Relaxed structures: ZnGeN2

Biaxial strain was applied to ZnGeN2 in the (001) plane. Positive strain is tensile. The atoms and the rest of the lattice relaxed, so that the only stress is the imposed one.

ZnGeN2 (Pna21), relaxed in SOGGA11 (VASP):
{"group": "Pna2_1", "cell": {"a": 5.434, "b": 6.43, "c": 5.186}, "sites": [["Ge", "4a", 0.0759, 0.6256, 0.0007], ["N", "4a", 0.0643, 0.609, 0.3575], ["N", "4a", 0.0991, 0.1417, 0.3927], ["Zn", "4a", 0.0839, 0.1242, 0.9991]]}

ZnGeN2 (Pna21), +0.75% biaxial strain in the (001) plane, relaxed in r2SCAN (our DFT code):
{"group": "Pna2_1", "cell": {"a": 5.487, "b": 6.473, "c": 5.169}, "sites": [["Ge", "4a", 0.0764, 0.6257, 0.9994], ["N", "4a", 0.0657, 0.6097, 0.3597], ["N", "4a", 0.0986, 0.1408, 0.3929], ["Zn", "4a", 0.0839, 0.1243, 0.9979]]}

ZnGeN2 (Pna21), +0.75% biaxial strain in the (001) plane, relaxed in PBEsol (our DFT code):
{"group": "Pna2_1", "cell": {"a": 5.487, "b": 6.457, "c": 5.168}, "sites": [["Ge", "4a", 0.077, 0.6257, 0.9993], ["N", "4a", 0.0669, 0.611, 0.3609], ["N", "4a", 0.0973, 0.1394, 0.3914], ["Zn", "4a", 0.0841, 0.1244, 0.9984]]}

ZnGeN2 (Pna21), +0.75% biaxial strain in the (001) plane, relaxed in SOGGA11 (VASP):
{"group": "Pna2_1", "cell": {"a": 5.475, "b": 6.478, "c": 5.165}, "sites": [["Ge", "4a", 0.0755, 0.626, 0.9999], ["N", "4a", 0.0641, 0.6085, 0.3585], ["N", "4a", 0.0999, 0.1422, 0.3936], ["Zn", "4a", 0.0838, 0.124, 0.998]]}

ZnGeN2 (Pna21), +1.5% biaxial strain in the (001) plane, relaxed in r2SCAN (our DFT code):
{"group": "Pna2_1", "cell": {"a": 5.528, "b": 6.521, "c": 5.15}, "sites": [["Ge", "4a", 0.0761, 0.6259, 0.9989], ["N", "4a", 0.0654, 0.6093, 0.3607], ["N", "4a", 0.0992, 0.1413, 0.3937], ["Zn", "4a", 0.0841, 0.124, 0.9968]]}

ZnGeN2 (Pna21), +1.5% biaxial strain in the (001) plane, relaxed in SOGGA11 (VASP):
{"group": "Pna2_1", "cell": {"a": 5.516, "b": 6.526, "c": 5.144}, "sites": [["Ge", "4a", 0.0757, 0.6262, 0.9991], ["N", "4a", 0.0634, 0.6081, 0.3594], ["N", "4a", 0.1002, 0.1427, 0.3946], ["Zn", "4a", 0.0844, 0.1239, 0.9968]]}

ZnGeN2 (Pna21), +2.25% biaxial strain in the (001) plane, relaxed in r2SCAN (our DFT code):
{"group": "Pna2_1", "cell": {"a": 5.569, "b": 6.57, "c": 5.131}, "sites": [["Ge", "4a", 0.0759, 0.6262, 0.9983], ["N", "4a", 0.065, 0.6089, 0.3616], ["N", "4a", 0.0999, 0.1418, 0.3944], ["Zn", "4a", 0.0843, 0.1238, 0.9957]]}

ZnGeN2 (Pna21), +2.25% biaxial strain in the (001) plane, relaxed in PBEsol (our DFT code):
{"group": "Pna2_1", "cell": {"a": 5.568, "b": 6.553, "c": 5.13}, "sites": [["Ge", "4a", 0.0765, 0.6262, 0.9981], ["N", "4a", 0.0662, 0.6103, 0.3629], ["N", "4a", 0.0986, 0.1403, 0.393], ["Zn", "4a", 0.0845, 0.1239, 0.996]]}

ZnGeN2 (Pna21), +2.25% biaxial strain in the (001) plane, relaxed in SOGGA11 (VASP):
{"group": "Pna2_1", "cell": {"a": 5.557, "b": 6.574, "c": 5.124}, "sites": [["Ge", "4a", 0.076, 0.6265, 0.9984], ["N", "4a", 0.0625, 0.6077, 0.3604], ["N", "4a", 0.1004, 0.1433, 0.3956], ["Zn", "4a", 0.0854, 0.1236, 0.9957]]}

ZnGeN2 (Pna21), +2.25% biaxial strain in the (001) plane, other dimensions held, relaxed in r2SCAN (our DFT code):
{"group": "Pna2_1", "cell": {"a": 5.569, "b": 6.57, "c": 5.188}, "sites": [["Ge", "4a", 0.0757, 0.6259, 0.9989], ["N", "4a", 0.0649, 0.6089, 0.3601], ["N", "4a", 0.0999, 0.1418, 0.3941], ["Zn", "4a", 0.0846, 0.1242, 0.9969]]}

ZnGeN2 (Pna21), +2.25% biaxial strain in the (001) plane, other dimensions held, relaxed in PBEsol (our DFT code):
{"group": "Pna2_1", "cell": {"a": 5.568, "b": 6.553, "c": 5.187}, "sites": [["Ge", "4a", 0.0764, 0.626, 0.9988], ["N", "4a", 0.0661, 0.6102, 0.3613], ["N", "4a", 0.0986, 0.1403, 0.3926], ["Zn", "4a", 0.0848, 0.1243, 0.9973]]}

ZnGeN2 (Pna21), +2.25% biaxial strain in the (001) plane, other dimensions held, relaxed in SOGGA11 (VASP):
{"group": "Pna2_1", "cell": {"a": 5.557, "b": 6.574, "c": 5.186}, "sites": [["Ge", "4a", 0.0758, 0.6263, 0.9992], ["N", "4a", 0.0624, 0.6075, 0.3585], ["N", "4a", 0.1005, 0.1433, 0.3952], ["Zn", "4a", 0.0855, 0.1241, 0.9971]]}
